Relaxed structures: MnP

Films of MnP with (001) faces were cut to different thicknesses. Each has the bulk's composition, and bare surfaces. The in-plane lattice was held at the bulk's, and all atoms relaxed.

The (001) surface of MnP (Pnma), 5.9 Å film, spin-polarized, relaxed in PBE (GPAW):
8
Lattice="5.1993 0 0 0 3.1714 0 0 0 18.0318" pbc="T T F"
P 3.601 0.793 6.428
Mn 5.094 2.379 7.332
Mn 2.631 2.379 7.825
P 1.087 0.793 8.513
P 4.113 2.379 9.519
Mn 2.568 0.793 10.207
Mn 0.105 0.793 10.7
P 1.598 2.379 11.604
